Relaxed structures: CoCu2Al4

Films of CoCu2Al4 with (010) faces were cut to different thicknesses. Each has the bulk's composition, and bare surfaces. Indices refer to the conventional cell of the ordered crystal (Cm). The in-plane lattice was held at the bulk's, and all atoms relaxed.

CoCu2Al4 (Cm), relaxed in r2SCAN:
{"group": "Cm", "cell": {"a": 8.826, "b": 2.743, "c": 7.649, "beta": 94.01}, "sites": [["Al", "2a", 0.0816, 0.5, 0.3308], ["Al", "2a", 0.2134, 0.5, 0.8459], ["Al", "2a", 0.4393, 0, 0.6699], ["Al", "2a", 0.4869, 0.5, 0.0237], ["Co", "2a", 0.1566, 0, 0.5879], ["Cu", "2a", 0.2657, 0, 0.1345], ["Cu", "2a", 0.3566, 0.5, 0.4072]]}

The (010) surface of CoCu2Al4 (Cm), 4.1 Å film, spin-polarized, relaxed in PBEsol:
21
Lattice="7.6577 -0.01 0 -0.5861 8.8067 0 0 0 15.7555" pbc="T T F"
Al 7.233 4.516 6.385
Al 2.486 0.57 6.476
Al 0.705 6.952 6.48
Al 4.59 8.078 6.478
Cu 6.425 2.042 6.59
Cu 4.11 5.629 6.634
Co 3.047 2.987 6.804
Al 7.436 0.077 7.878
Cu 4.479 1.168 7.878
Al 0.888 2.536 7.878
Al 5.107 3.731 7.878
Al 2.048 5.011 7.878
Cu 6.196 6.423 7.878
Co 2.685 7.452 7.878
Co 3.047 2.987 8.951
Cu 4.11 5.629 9.121
Cu 6.425 2.042 9.166
Al 2.486 0.57 9.279
Al 0.705 6.952 9.275
Al 4.59 8.078 9.278
Al 7.233 4.516 9.37

The (010) surface of CoCu2Al4 (Cm), 4.1 Å film, spin-polarized, relaxed in r2SCAN (doubtful):
21
Lattice="7.6475 -0.018 0 -0.5944 8.8048 0 0 0 15.7555" pbc="T T F"
Al 7.227 4.488 6.399
Al 2.468 0.567 6.466
Al 0.681 6.928 6.482
Al 4.609 8.106 6.482
Cu 6.422 2.002 6.585
Cu 4.087 5.631 6.636
Co 3.042 3.013 6.747
Al 7.462 0.058 7.878
Cu 4.437 1.191 7.878
Al 0.889 2.529 7.878
Al 5.109 3.723 7.878
Al 2.011 4.996 7.878
Cu 6.166 6.411 7.878
Co 2.681 7.456 7.878
Co 3.042 3.013 9.009
Cu 4.087 5.631 9.12
Cu 6.422 2.002 9.17
Al 2.468 0.567 9.29
Al 0.681 6.928 9.274
Al 4.609 8.106 9.274
Al 7.227 4.488 9.356

The (010) surface of CoCu2Al4 (Cm), 5.5 Å film, spin-polarized, relaxed in PBEsol:
28
Lattice="7.6577 -0.01 0 -0.5861 8.8067 0 0 0 17.1333" pbc="T T F"
Al 2.505 0.546 6.542
Al 7.155 4.474 6.467
Co 3.021 2.906 6.641
Cu 4.173 5.741 6.618
Al 0.725 6.857 6.6
Al 4.617 8.205 6.586
Cu 6.393 2.044 6.706
Al 0.999 2.515 7.719
Al 2.198 4.892 7.746
Al 7.509 0.093 7.823
Al 4.893 3.718 7.784
Cu 6.189 6.479 7.817
Co 2.679 7.422 7.827
Cu 4.398 1.271 7.928
Cu 4.105 5.674 9.205
Cu 6.482 2.076 9.317
Co 2.972 3.019 9.306
Al 7.216 4.496 9.31
Al 4.6 8.121 9.349
Al 2.492 0.489 9.388
Al 0.705 6.918 9.414
Cu 6.1 6.448 10.427
Cu 4.466 1.338 10.516
Al 1.018 2.453 10.533
Al 4.91 3.801 10.547
Co 2.728 7.31 10.492
Al 2.212 4.949 10.592
Al 7.448 0.071 10.667

The (010) surface of CoCu2Al4 (Cm), 5.5 Å film, spin-polarized, relaxed in r2SCAN (doubtful):
28
Lattice="7.6475 -0.018 0 -0.5944 8.8048 0 0 0 17.1333" pbc="T T F"
Al 7.236 4.435 6.434
Al 2.474 0.526 6.494
Co 3.017 2.973 6.572
Cu 4.058 5.737 6.571
Al 0.724 6.853 6.554
Al 4.623 8.185 6.598
Cu 6.414 2.028 6.718
Al 0.988 2.482 7.748
Al 4.937 3.777 7.745
Al 2.142 4.917 7.798
Cu 6.153 6.407 7.756
Al 7.505 0.049 7.856
Cu 4.384 1.276 7.888
Co 2.661 7.441 7.881
Cu 4.087 5.679 9.246
Al 2.439 0.515 9.335
Co 2.959 3.038 9.252
Al 7.208 4.451 9.277
Cu 6.45 2.005 9.377
Al 0.691 6.885 9.386
Al 4.64 8.179 9.388
Cu 6.117 6.43 10.415
Al 4.92 3.783 10.536
Cu 4.355 1.335 10.563
Al 1.021 2.451 10.579
Al 2.177 4.929 10.639
Co 2.72 7.376 10.561
Al 7.533 0.032 10.699

The (010) surface of CoCu2Al4 (Cm), 6.9 Å film, relaxed in PBEsol:
35
Lattice="7.6577 -0.01 0 -0.5861 8.8067 0 0 0 18.511" pbc="T T F"
Al 2.446 0.549 6.486
Al 7.025 4.509 6.462
Al 0.743 6.866 6.528
Al 4.652 8.233 6.482
Cu 6.341 2.024 6.694
Co 2.992 2.911 6.677
Cu 4.324 5.734 6.685
Al 0.95 2.553 7.75
Al 7.543 0.105 7.771
Al 2.255 4.919 7.773
Co 2.732 7.406 7.79
Cu 4.348 1.219 7.925
Al 4.85 3.646 7.873
Cu 6.267 6.529 7.924
Al 2.408 0.522 9.256
Cu 6.443 1.997 9.256
Co 2.876 3.02 9.256
Al 7.184 4.5 9.256
Cu 4.181 5.673 9.256
Al 0.844 6.897 9.256
Al 4.612 8.096 9.256
Cu 4.348 1.219 10.586
Al 4.85 3.646 10.638
Cu 6.267 6.529 10.587
Al 7.543 0.105 10.74
Al 2.255 4.919 10.738
Co 2.732 7.406 10.722
Al 0.95 2.553 10.761
Cu 6.341 2.024 11.817
Co 2.992 2.911 11.834
Cu 4.324 5.734 11.826
Al 2.446 0.549 12.025
Al 7.025 4.509 12.049
Al 0.743 6.866 11.983
Al 4.652 8.233 12.029

The (010) surface of CoCu2Al4 (Cm), 6.9 Å film, relaxed in r2SCAN:
35
Lattice="7.6475 -0.018 0 -0.5944 8.8048 0 0 0 18.511" pbc="T T F"
Al 2.425 0.55 6.499
Al 7.096 4.473 6.477
Al 0.727 6.872 6.538
Al 4.633 8.217 6.498
Cu 6.36 2.02 6.687
Co 2.988 2.948 6.658
Cu 4.237 5.722 6.655
Al 7.529 0.08 7.781
Al 0.976 2.529 7.777
Al 2.211 4.912 7.796
Co 2.713 7.41 7.807
Cu 4.345 1.234 7.897
Al 4.862 3.67 7.854
Cu 6.219 6.487 7.895
Al 2.42 0.513 9.256
Cu 6.431 1.984 9.256
Co 2.91 3.015 9.256
Al 7.183 4.483 9.256
Cu 4.148 5.67 9.256
Al 0.806 6.901 9.256
Al 4.599 8.106 9.256
Cu 4.345 1.234 10.614
Cu 6.219 6.487 10.616
Al 7.529 0.08 10.73
Al 0.976 2.529 10.734
Al 4.862 3.67 10.657
Al 2.211 4.912 10.715
Co 2.713 7.41 10.705
Cu 6.36 2.02 11.824
Co 2.988 2.948 11.853
Cu 4.237 5.722 11.856
Al 2.425 0.55 12.012
Al 7.096 4.473 12.034
Al 0.727 6.872 11.973
Al 4.633 8.217 12.013
